Relaxed structures: Y3Co2

The outermost plane of Y on both faces of a (0001) film of Y3Co2 was replaced by La, Dy or Er. The film has 10 atoms in its cell. They relaxed, at the in-plane lattice that an earlier step gave it.

A (0001) film of Y3Co2, about 12 Å thick, relaxed in PBEsol:
10
Lattice="4.5781 0 0 -2.289 3.9647 0 0 0 22.6464" pbc="T T F"
Y 0 2.643 6.512
Co 2.289 1.322 7.621
Y 0 0 8.464
Co 0 2.643 9.263
Y 2.289 1.322 10.349
Y 0 2.643 12.298
Co 2.289 1.322 13.383
Y 0 0 14.182
Co 0 2.643 15.026
Y 2.289 1.322 16.134

A (0001) film of Y3Co2, about 12 Å thick, with La for the outermost Y, relaxed in PBEsol:
10
Lattice="4.5781 0 0 -2.289 3.9647 0 0 0 22.6217" pbc="T T F"
La 0 2.643 6.394
Co 2.289 1.322 7.582
Y 0 0 8.483
Co 0 2.643 9.258
Y 2.289 1.322 10.353
Y 0 2.643 12.269
Co 2.289 1.322 13.363
Y 0 0 14.139
Co 0 2.643 15.04
La 2.289 1.322 16.228

A (0001) film of Y3Co2, about 12 Å thick, with Dy for the outermost Y, spin-polarized, relaxed in PBEsol:
10
Lattice="4.5781 0 0 -2.289 3.9647 0 0 0 22.6217" pbc="T T F"
Dy 0 2.643 6.477
Co 2.289 1.322 7.63
Y 0 0 8.463
Co 0 2.643 9.264
Y 2.289 1.322 10.341
Y 0 2.643 12.28
Co 2.289 1.322 13.358
Y 0 0 14.159
Co 0 2.643 14.991
Dy 2.289 1.322 16.145

A (0001) film of Y3Co2, about 12 Å thick, with Er for the outermost Y, spin-polarized, relaxed in PBEsol:
10
Lattice="4.5781 0 0 -2.289 3.9647 0 0 0 22.6217" pbc="T T F"
Er 0 2.643 6.461
Co 2.289 1.322 7.64
Y 0 0 8.448
Co 0 2.643 9.266
Y 2.289 1.322 10.339
Y 0 2.643 12.283
Co 2.289 1.322 13.356
Y 0 0 14.174
Co 0 2.643 14.982
Er 2.289 1.322 16.161
